Relaxed structures: ScInTe3

In ScInTe3, one Sc atom in 6 was replaced by Mn, Y or Lu. All runs used one cell of 30 atoms, in which the atoms and the lattice relaxed.

ScInTe3 (Cc), relaxed in r2SCAN+rVV10:
{"group": "Cc", "cell": {"a": 4.281, "b": 21.828, "c": 7.066, "beta": 90.03}, "sites": [["In", "4a", 0.0002, 0.3809, 0.5811], ["Sc", "4a", 0.4999, 0.3325, 0.0002], ["Te", "4a", 0.0003, 0.0581, 0.2546], ["Te", "4a", 0.4997, 0.1037, 0.6957], ["Te", "4a", 0.4999, 0.2317, 0.2819]]}

ScInTe3 (Cc), relaxed in rVV10:
{"group": "Cc", "cell": {"a": 4.341, "b": 21.797, "c": 7.156, "beta": 90.06}, "sites": [["In", "4a", 0.4997, 0.1176, 0.9202], ["Sc", "4a", 0.0002, 0.1673, 0.5], ["Te", "4a", 0.0003, 0.2674, 0.2159], ["Te", "4a", 0.0005, 0.3982, 0.8085], ["Te", "4a", 0.4994, 0.4444, 0.2419]]}

Mn substituting for Sc in ScInTe3 (Cc), 1 in 6, spin-polarized, relaxed in r2SCAN+rVV10:
30
Lattice="-4.2599 0.0013 7.0528 -8.5548 0.0158 -7.0741 6.4213 -10.8009 0.0173" pbc="T T T"
Te -6.413 -2.211 -5.666
Te -2.136 -9.563 -5.282
Te -4.311 -5.803 -5.036
Sc -2.136 -7.198 -3.537
Mn -6.394 -7.134 -3.523
In -6.412 -2.545 -2.942
In -2.127 -2.547 -2.946
Te -4.311 -8.535 -2.185
Te 0.008 -8.582 -2.149
Te -8.552 -1.211 -1.716
Te -4.265 -1.206 -1.72
Te -6.416 -5.014 -1.561
Te -2.125 -5.01 -1.536
Sc -8.55 -3.629 -0.001
Sc -4.277 -3.625 -0.023
Sc 0.006 -3.623 0.034
In -4.248 -8.246 0.538
In 4.299 -8.229 0.535
In 0.019 -8.223 0.57
Te -6.407 -2.236 1.38
Te -2.151 -2.224 1.388
Te -2.117 -9.574 1.787
Te 2.164 -9.49 1.841
Te -4.262 -5.79 1.979
Te 0.033 -5.794 2.016
Sc -2.121 -7.185 3.506
In -2.127 -2.552 4.11
Te 0.084 -8.541 4.853
Te -4.258 -1.224 5.348
Te -2.131 -5.015 5.519

Mn substituting for Sc in ScInTe3 (Cc), 1 in 6, spin-polarized, relaxed in rVV10:
30
Lattice="-4.325 -0.0013 7.1403 -8.6754 0.0138 -7.1557 6.5105 -10.7856 0.0161" pbc="T T T"
Te -6.503 -2.175 -5.758
Te -2.165 -9.602 -5.32
Te -4.393 -5.789 -5.065
Sc -2.168 -7.19 -3.583
Mn -6.489 -7.125 -3.562
In -6.507 -2.499 -2.976
In -2.157 -2.52 -2.989
Te -4.403 -8.547 -2.254
Te 0.005 -8.611 -2.207
Te -8.684 -1.162 -1.702
Te -4.319 -1.152 -1.711
Te -6.512 -5.029 -1.575
Te -2.152 -5.028 -1.531
Sc -8.679 -3.633 0.005
Sc -4.338 -3.624 -0.028
Sc 0.008 -3.62 0.041
In -4.314 -8.27 0.535
In 4.363 -8.25 0.526
In 0.015 -8.239 0.565
Te -6.502 -2.21 1.367
Te -2.185 -2.188 1.376
Te -2.148 -9.612 1.83
Te 2.194 -9.506 1.9
Te -4.328 -5.769 2.02
Te 0.046 -5.776 2.075
Sc -2.159 -7.18 3.547
In -2.162 -2.524 4.152
Te 0.107 -8.551 4.869
Te -4.323 -1.182 5.441
Te -2.167 -5.033 5.607

Y substituting for Sc in ScInTe3 (Cc), 1 in 6, relaxed in r2SCAN+rVV10:
30
Lattice="-4.3057 0.0094 7.0979 -8.6073 -0.0103 -7.0954 6.4557 -10.968 -0.0158" pbc="T T T"
Te -6.47 -2.297 -5.716
Te -2.144 -9.679 -5.291
Te -4.229 -5.886 -5.154
Sc -2.131 -7.283 -3.542
In -6.45 -2.61 -2.986
In -2.158 -2.597 -2.981
Te -0.006 -8.68 -2.167
Te -4.193 -8.745 -2.118
Te -8.601 -1.283 -1.763
Te -4.31 -1.285 -1.749
Te -2.165 -5.057 -1.567
Te -6.451 -5.031 -1.498
Sc -4.297 -3.653 0.019
Sc -0.006 -3.669 -0.027
Sc -8.612 -3.644 0.001
In -0.009 -8.386 0.565
In 4.301 -8.371 0.579
In -4.292 -8.348 0.593
Te -6.46 -2.265 1.391
Te -2.14 -2.275 1.384
Te 2.146 -9.779 1.711
Te -2.153 -9.68 1.828
Te -0.081 -5.886 1.93
Te -4.302 -5.878 1.998
Y 2.149 -7.313 3.544
Sc -2.174 -7.278 3.559
In -2.149 -2.6 4.115
Te -0.111 -8.743 4.967
Te -4.302 -1.273 5.338
Te -2.146 -5.056 5.542

Y substituting for Sc in ScInTe3 (Cc), 1 in 6, relaxed in rVV10:
30
Lattice="-4.3663 0.01 7.1856 -8.7257 -0.0107 -7.1815 6.5454 -10.9515 -0.0177" pbc="T T T"
Te -6.56 -2.248 -5.818
Te -2.174 -9.72 -5.33
Te -4.284 -5.857 -5.2
Sc -2.16 -7.276 -3.583
In -6.537 -2.582 -3.034
In -2.187 -2.558 -3.026
Te -4.253 -8.774 -2.175
Te -0.007 -8.712 -2.223
Te -8.715 -1.229 -1.762
Te -4.372 -1.232 -1.746
Te -2.195 -5.066 -1.571
Te -6.541 -5.045 -1.496
Sc -0.005 -3.658 -0.031
Sc -8.733 -3.632 -0.001
Sc -4.358 -3.645 0.019
In -4.353 -8.37 0.591
In -0.009 -8.407 0.565
In 4.364 -8.389 0.576
Te -6.55 -2.218 1.378
Te -2.171 -2.23 1.371
Te 2.179 -9.82 1.754
Te -2.183 -9.72 1.876
Te -4.362 -5.852 2.038
Te -0.086 -5.857 1.969
Sc -2.206 -7.27 3.604
Y 2.178 -7.305 3.579
In -2.179 -2.56 4.157
Te -0.112 -8.77 4.998
Te -4.362 -1.213 5.429
Te -2.177 -5.065 5.626

Lu substituting for Sc in ScInTe3 (Cc), 1 in 6, relaxed in r2SCAN+rVV10:
30
Lattice="-4.2964 0.0062 7.0871 -8.5882 -0.0062 -7.0842 6.4423 -10.9452 -0.0107" pbc="T T T"
Te -6.45 -2.281 -5.705
Te -2.142 -9.666 -5.282
Te -4.252 -5.873 -5.122
Lu -6.443 -7.293 -3.544
Sc -2.133 -7.274 -3.537
In -6.438 -2.602 -2.977
In -2.15 -2.598 -2.975
Te -0.004 -8.669 -2.16
Te -4.23 -8.704 -2.13
Te -8.585 -1.276 -1.751
Te -4.297 -1.278 -1.743
Te -2.154 -5.057 -1.557
Te -6.44 -5.04 -1.518
Sc -4.29 -3.655 0.012
Sc -0.004 -3.662 -0.016
Sc -8.593 -3.648 0.002
In -0.006 -8.357 0.568
In -4.287 -8.339 0.587
In 4.294 -8.348 0.576
Te -6.444 -2.265 1.387
Te -2.141 -2.271 1.383
Te 2.144 -9.721 1.748
Te -2.146 -9.667 1.819
Te -4.293 -5.871 1.995
Te -0.046 -5.873 1.956
Sc -2.162 -7.269 3.552
In -2.146 -2.598 4.111
Te -0.066 -8.702 4.949
Te -4.293 -1.27 5.336
Te -2.145 -5.055 5.536

Lu substituting for Sc in ScInTe3 (Cc), 1 in 6, relaxed in rVV10:
30
Lattice="-4.3587 0.0076 7.177 -8.71 -0.0079 -7.1725 6.5341 -10.9322 -0.014" pbc="T T T"
Te -6.544 -2.24 -5.807
Te -2.171 -9.708 -5.324
Te -4.306 -5.849 -5.173
Sc -2.16 -7.269 -3.582
In -6.528 -2.571 -3.024
In -2.18 -2.561 -3.022
Te -4.285 -8.739 -2.186
Te -0.005 -8.704 -2.218
Te -8.704 -1.223 -1.749
Te -4.359 -1.225 -1.742
Te -2.186 -5.067 -1.563
Te -6.532 -5.051 -1.515
Sc -0.004 -3.654 -0.021
Sc -8.717 -3.638 0.001
Sc -4.351 -3.646 0.012
In -4.348 -8.359 0.585
In -0.007 -8.383 0.566
In 4.358 -8.37 0.572
Te -6.538 -2.218 1.374
Te -2.171 -2.225 1.369
Te 2.177 -9.767 1.787
Te -2.178 -9.708 1.867
Te -4.355 -5.844 2.036
Te -0.054 -5.849 1.991
Sc -2.198 -7.263 3.597
Lu 2.175 -7.282 3.581
In -2.176 -2.559 4.153
Te -0.074 -8.735 4.981
Te -4.355 -1.212 5.427
Te -2.177 -5.065 5.62
